Relaxed structures: UFe2B6

The amount of Ni in UFe2B6 was varied, by putting it in place of one Fe atom in cells of 27 and 18 atoms. In each cell the atoms and the lattice relaxed.

Ni substituting for Fe in UFe2B6 (Immm), 16.7% Ni, spin-polarized, relaxed in PBEsol:
{"group": "Imm2", "cell": {"a": 6.046, "b": 9.267, "c": 8.175}, "sites": [["B", "4c", 0.1458, 0.5, 0.0006], ["B", "4c", 0.2343, 0.5, 0.8026], ["B", "4c", 0.2394, 0.5, 0.1968], ["B", "8e", 0.1462, 0.1685, 0.999], ["B", "8e", 0.2394, 0.1661, 0.8035], ["B", "8e", 0.2428, 0.1677, 0.1957], ["Fe", "2a", 0, 0, 0.8503], ["Fe", "4d", 0, 0.3311, 0.1516], ["Fe", "4d", 0, 0.3328, 0.8486], ["Ni", "2a", 0, 0, 0.1546], ["U", "2b", 0, 0.5, 0.5002], ["U", "4d", 0, 0.1662, 0.5011]]}

Ni substituting for Fe in UFe2B6 (Immm), 25% Ni, spin-polarized, relaxed in PBEsol:
18
Lattice="1.5447 3.0267 -4.0922 -1.5447 3.0267 4.0922 6.1756 0 -0.0012" pbc="T T T"
Fe 1.53 3.027 -2.852
Fe 4.641 3.027 -2.871
B 1.534 1.473 -1.595
B 4.644 1.47 -1.609
B 1.534 4.58 -1.595
B 4.644 4.583 -1.609
B 1.527 0.886 0.009
B 4.65 0.885 0.004
U 3.089 3.027 -0.017
U 6.171 3.027 -0.006
B 1.527 5.167 0.009
B 4.65 5.168 0.004
B 1.546 1.417 1.619
B 4.63 1.454 1.603
B 1.546 4.636 1.619
B 4.63 4.6 1.603
Ni 1.543 3.027 2.823
Fe 4.631 3.027 2.851
